Relaxed structures: K2PbSnAs2

One point defect at a time was put into K2PbSnAs2: K vacancy (3-fold site); Sn-on-As antisite (next to 3 Sn); As-on-Sn antisite. The perfect cell has 24 atoms. Its lattice was held, and the atoms relaxed.

K2PbSnAs2 (P3m1), relaxed in r2SCAN:
{"group": "P3m1", "cell": {"a": 4.214, "c": 12.671}, "sites": [["As", "1a", 0, 0, 0.6755], ["As", "1b", "1/3", "2/3", 0.1726], ["K", "1a", 0, 0, 0.0001], ["K", "1b", "1/3", "2/3", 0.5012], ["Pb", "1c", "2/3", "1/3", 0.2814], ["Sn", "1c", "2/3", "1/3", 0.7779]]}

K2PbSnAs2 (P3m1), relaxed in PBEsol:
{"group": "P3m1", "cell": {"a": 4.181, "c": 12.568}, "sites": [["As", "1a", 0, 0, 0.8285], ["As", "1c", "2/3", "1/3", 0.3249], ["K", "1a", 0, 0, 0.4982], ["K", "1c", "2/3", "1/3", 0], ["Pb", "1b", "1/3", "2/3", 0.7185], ["Sn", "1b", "1/3", "2/3", 0.2211]]}

K2PbSnAs2 (P3m1), relaxed in r2SCAN+rVV10:
{"group": "P3m1", "cell": {"a": 4.188, "c": 12.537}, "sites": [["As", "1a", 0, 0, 0.1724], ["As", "1c", "2/3", "1/3", 0.675], ["K", "1a", 0, 0, 0.5003], ["K", "1c", "2/3", "1/3", 0.9994], ["Pb", "1b", "1/3", "2/3", 0.2827], ["Sn", "1b", "1/3", "2/3", 0.7788]]}

A neutral K vacancy (3-fold site) in K2PbSnAs2 (P3m1), 24-atom cell, spin-polarized, relaxed in r2SCAN:
{"group": "P3m1", "cell": {"a": 8.429, "c": 12.671}, "sites": [["As", "1a", 0, 0, 0.8251], ["As", "1b", "1/3", "2/3", 0.3249], ["As", "3d", 0.0025, 0.5013, 0.8254], ["As", "3d", 0.3332, 0.1666, 0.3248], ["K", "1a", 0, 0, 0.4989], ["K", "3d", 0.3331, 0.1666, 0.0005], ["K", "3d", 0.5002, 0.0004, 0.4997], ["Pb", "1c", "2/3", "1/3", 0.7207], ["Pb", "3d", 0.167, 0.334, 0.7181], ["Sn", "1c", "2/3", "1/3", 0.2257], ["Sn", "3d", 0.168, 0.336, 0.2214]]}

A neutral K vacancy (3-fold site) in K2PbSnAs2 (P3m1), 24-atom cell, spin-polarized, relaxed in PBEsol:
{"group": "P3m1", "cell": {"a": 8.363, "c": 12.568}, "sites": [["As", "1a", 0, 0, 0.8255], ["As", "1b", "1/3", "2/3", 0.3243], ["As", "3d", 0.0012, 0.5006, 0.8282], ["As", "3d", 0.3325, 0.1663, 0.3252], ["K", "1a", 0, 0, 0.4987], ["K", "3d", 0.3329, 0.1665, 0.0019], ["K", "3d", 0.5003, 0.0007, 0.4981], ["Pb", "1c", "2/3", "1/3", 0.7176], ["Pb", "3d", 0.1679, 0.3359, 0.7178], ["Sn", "1c", "2/3", "1/3", 0.2245], ["Sn", "3d", 0.1676, 0.3353, 0.2203]]}

A neutral K vacancy (3-fold site) in K2PbSnAs2 (P3m1), 24-atom cell, spin-polarized, relaxed in r2SCAN+rVV10:
{"group": "P3m1", "cell": {"a": 8.375, "c": 12.537}, "sites": [["As", "1a", 0, 0, 0.3255], ["As", "1c", "2/3", "1/3", 0.8253], ["As", "3d", 0.1648, 0.3296, 0.8268], ["As", "3d", 0.5003, 0.0005, 0.3244], ["K", "1c", "2/3", "1/3", 0.4996], ["K", "3d", 0.1671, 0.3343, 0.5004], ["K", "3d", 0.5002, 0.0003, 0.0012], ["Pb", "1b", "1/3", "2/3", 0.7213], ["Pb", "3d", 0.3324, 0.1662, 0.7172], ["Sn", "1b", "1/3", "2/3", 0.2244], ["Sn", "3d", 0.3297, 0.1648, 0.2198]]}

A neutral Sn-on-As antisite (next to 3 Sn) in K2PbSnAs2 (P3m1), 24-atom cell, relaxed in r2SCAN:
{"group": "P3m1", "cell": {"a": 8.429, "c": 12.671}, "sites": [["As", "1a", 0, 0, 0.825], ["As", "3d", 0.0017, 0.5009, 0.8281], ["As", "3d", 0.3328, 0.1664, 0.3221], ["K", "1a", 0, 0, 0.4959], ["K", "1b", "1/3", "2/3", 0.0053], ["K", "3d", 0.3303, 0.1652, 0.0016], ["K", "3d", 0.5053, 0.0106, 0.5009], ["Pb", "1c", "2/3", "1/3", 0.7221], ["Pb", "3d", 0.1673, 0.3345, 0.7184], ["Sn", "1b", "1/3", "2/3", 0.3201], ["Sn", "1c", "2/3", "1/3", 0.2209], ["Sn", "3d", 0.1602, 0.3205, 0.2209]]}

A neutral Sn-on-As antisite (next to 3 Sn) in K2PbSnAs2 (P3m1), 24-atom cell, relaxed in PBEsol:
{"group": "P3m1", "cell": {"a": 8.363, "c": 12.568}, "sites": [["As", "1c", "2/3", "1/3", 0.826], ["As", "3d", 0.1657, 0.3314, 0.8293], ["As", "3d", 0.5003, 0.0005, 0.3223], ["K", "1a", 0, 0, 0.0055], ["K", "1c", "2/3", "1/3", 0.4952], ["K", "3d", 0.172, 0.3441, 0.5004], ["K", "3d", 0.5016, 0.0031, 0.0018], ["Pb", "1b", "1/3", "2/3", 0.7223], ["Pb", "3d", 0.332, 0.166, 0.7183], ["Sn", "1a", 0, 0, 0.3208], ["Sn", "1b", "1/3", "2/3", 0.22], ["Sn", "3d", 0.3461, 0.173, 0.2197]]}

A neutral Sn-on-As antisite (next to 3 Sn) in K2PbSnAs2 (P3m1), 24-atom cell, relaxed in r2SCAN+rVV10:
{"group": "P3m1", "cell": {"a": 8.375, "c": 12.537}, "sites": [["As", "1c", "2/3", "1/3", 0.825], ["As", "3d", 0.1657, 0.3314, 0.8285], ["As", "3d", 0.5002, 0.0005, 0.3222], ["K", "1a", 0, 0, 0.0059], ["K", "1c", "2/3", "1/3", 0.4965], ["K", "3d", 0.1725, 0.345, 0.5017], ["K", "3d", 0.5016, 0.0031, 0.0021], ["Pb", "1b", "1/3", "2/3", 0.7213], ["Pb", "3d", 0.3318, 0.1659, 0.717], ["Sn", "1a", 0, 0, 0.322], ["Sn", "1b", "1/3", "2/3", 0.2198], ["Sn", "3d", 0.345, 0.1725, 0.2201]]}

A neutral As-on-Sn antisite in K2PbSnAs2 (P3m1), 24-atom cell, spin-polarized, relaxed in r2SCAN:
{"group": "P3m1", "cell": {"a": 8.429, "c": 12.671}, "sites": [["As", "1a", 0, 0, 0.2408], ["As", "1b", "1/3", "2/3", 0.8327], ["As", "1c", "2/3", "1/3", 0.3248], ["As", "3d", 0.1647, 0.3294, 0.3184], ["As", "3d", 0.3314, 0.1657, 0.8269], ["K", "1b", "1/3", "2/3", 0.4959], ["K", "1c", "2/3", "1/3", 0.9952], ["K", "3d", 0.1635, 0.3271, 0.0047], ["K", "3d", 0.3321, 0.166, 0.4981], ["Pb", "1a", 0, 0, 0.717], ["Pb", "3d", 0.0035, 0.5018, 0.72], ["Sn", "3d", 0.5022, 0.0044, 0.2182]]}

A neutral As-on-Sn antisite in K2PbSnAs2 (P3m1), 24-atom cell, spin-polarized, relaxed in PBEsol:
{"group": "P3m1", "cell": {"a": 8.363, "c": 12.568}, "sites": [["As", "1a", 0, 0, 0.2374], ["As", "1b", "1/3", "2/3", 0.8349], ["As", "1c", "2/3", "1/3", 0.3264], ["As", "3d", 0.1632, 0.3264, 0.3187], ["As", "3d", 0.3313, 0.1657, 0.8276], ["K", "1b", "1/3", "2/3", 0.4943], ["K", "1c", "2/3", "1/3", 0.9944], ["K", "3d", 0.1635, 0.327, 0.0043], ["K", "3d", 0.3326, 0.1663, 0.4991], ["Pb", "1a", 0, 0, 0.7164], ["Pb", "3d", 0.0049, 0.5024, 0.72], ["Sn", "3d", 0.5028, 0.0057, 0.2175]]}

A neutral As-on-Sn antisite in K2PbSnAs2 (P3m1), 24-atom cell, spin-polarized, relaxed in r2SCAN+rVV10:
{"group": "P3m1", "cell": {"a": 8.375, "c": 12.537}, "sites": [["As", "1a", 0, 0, 0.3257], ["As", "1b", "1/3", "2/3", 0.2392], ["As", "1c", "2/3", "1/3", 0.8338], ["As", "3d", 0.0041, 0.5021, 0.3185], ["As", "3d", 0.1676, 0.3353, 0.8269], ["K", "1a", 0, 0, 0.9955], ["K", "1c", "2/3", "1/3", 0.4962], ["K", "3d", 0.0075, 0.5037, 0.0057], ["K", "3d", 0.1673, 0.3346, 0.4992], ["Pb", "1b", "1/3", "2/3", 0.7156], ["Pb", "3d", 0.3375, 0.1688, 0.7189], ["Sn", "3d", 0.3285, 0.1642, 0.2171]]}
